Relaxed structures: LaNi2Si2

In LaNi2Si2, every Ni atom was replaced by Cu or Ru. Each began in the structure of LaNi2Si2, and the atoms and the lattice relaxed within its symmetry.

LaNi2Si2 (I4/mmm), relaxed in PW91 (VASP):
{"group": "I4/mmm", "cell": {"a": 4.129, "c": 9.665}, "sites": [["La", "2a", 0, 0, 0], ["Ni", "4d", 0, 0.5, 0.25], ["Si", "4e", 0, 0, 0.3671]]}

LaNi2Si2 (I4/mmm), relaxed in PBE (SIESTA):
{"group": "I4/mmm", "cell": {"a": 4.109, "c": 9.729}, "sites": [["La", "2a", 0, 0, 0], ["Ni", "4d", 0, 0.5, 0.25], ["Si", "4e", 0, 0, 0.3673]]}

LaCu2Si2 (I4/mmm), relaxed in PW91 (VASP):
{"group": "I4/mmm", "cell": {"a": 4.169, "c": 9.952}, "sites": [["Cu", "4d", 0, 0.5, 0.25], ["La", "2a", 0, 0, 0], ["Si", "4e", 0, 0, 0.3777]]}

LaRu2Si2 (I4/mmm), held on the lattice of LaNi2Si2, relaxed in PBEsol (our DFT code):
{"group": "I4/mmm", "cell": {"a": 4.072, "c": 9.572}, "sites": [["La", "2a", 0, 0, 0], ["Ru", "4d", 0, 0.5, 0.25], ["Si", "4e", 0, 0, 0.3685]]}

LaRu2Si2 (I4/mmm), held on the lattice of LaNi2Si2, relaxed in PW91 (VASP):
{"group": "I4/mmm", "cell": {"a": 4.129, "c": 9.666}, "sites": [["La", "2a", 0, 0, 0], ["Ru", "4d", 0, 0.5, 0.25], ["Si", "4e", 0, 0, 0.3674]]}

LaRu2Si2 (I4/mmm), held on the lattice of LaNi2Si2, relaxed in r2SCAN (our DFT code):
{"group": "I4/mmm", "cell": {"a": 4.1, "c": 9.691}, "sites": [["La", "2a", 0, 0, 0], ["Ru", "4d", 0, 0.5, 0.25], ["Si", "4e", 0, 0, 0.3655]]}

LaRu2Si2 (I4/mmm), held on the lattice of LaNi2Si2, relaxed in PBE (SIESTA):
{"group": "I4/mmm", "cell": {"a": 4.109, "c": 9.73}, "sites": [["La", "2a", 0, 0, 0], ["Ru", "4d", 0, 0.5, 0.25], ["Si", "4e", 0, 0, 0.3699]]}
